Crystal record: Ru7Cu (Cmm2)

Ru7Cu was modelled from Ru7Rh (Cmm2; itself made from Ru by substitution) by replacing Rh by Cu.

r2SCAN: meta-GGA DFT, gave the structure
HISS: hybrid DFT, at the r2SCAN geometry
PBEsol: plane-wave DFT, relaxed for itself

Computing times, on virtual CPUs of a shared AMD EPYC server
Method | k-points | One run
r2SCAN | 8×8×8 | 84 s on 1 CPU
PBEsol | 8×8×8 | 72 s on 1 CPU
HISS | 7×7×7 | 66 s on 6 CPUs
One run is the wall time to compute the 8-atom cell from scratch, at fixed geometry with those k-points, plus any analysis of its bands, orbitals and charges, which differs between methods.

The resistivity is only the part that phonons cause in a perfect, ordered crystal, by the Boltzmann equation with harmonic phonons and no thermal expansion. In tests, half of 74 compounds measured 1.1 to 2 times r2SCAN's value, or 1.2 to 2.1 times PBEsol's, in part from their defects. A quarter measured more, carbides often several times as much, and a few about a third less than was computed. The mean over directions is the inverse of the mean conductivity, and is near a polycrystal's value. HISS tends to make a metal's bands too wide and its moments too large, so a GGA is often nearer to measurement. HISS is a doubly range-separated hybrid on PBE, with exact exchange only at middle range. The density of states is a broadened average over interpolated bands, and can be 20% or more from the value at the Fermi level itself.

The crystal is orthorhombic, Cmm2 (No. 35), with a = 5.359 Å, b = 8.546 Å, c = 4.657 Å. Its sites are Ru 4d (0.256, 0, 0.837), 4e (0, 0.243, 0.666), 4c (1/4, 1/4, 0.163), 2a (0, 0, 0.331); Cu 2b (0, 1/2, 0.338).

At 0 K, r2SCAN finds no imaginary vibration in a supercell of 96 atoms. In r2SCAN it is unstable against its elements.

Formation energy (eV/atom): r2SCAN gives 0.122, PBEsol gives 0.126
Volume per atom (Å³): r2SCAN gives 13.33, PBEsol gives 13.16
Resistivity from phonons at 300 K (mean over directions), in μΩ cm: r2SCAN gives 36.42, PBEsol gives 34.31
Bulk modulus (GPa): PBEsol gives 318
Density of states at E_F (states/eV per atom): r2SCAN gives 0.94, HISS gives 0.65, PBEsol gives 0.97
Shear modulus (GPa): PBEsol gives 154

It has no band gap in r2SCAN, and the states at the Fermi level are mainly Ru d. It has none in HISS either.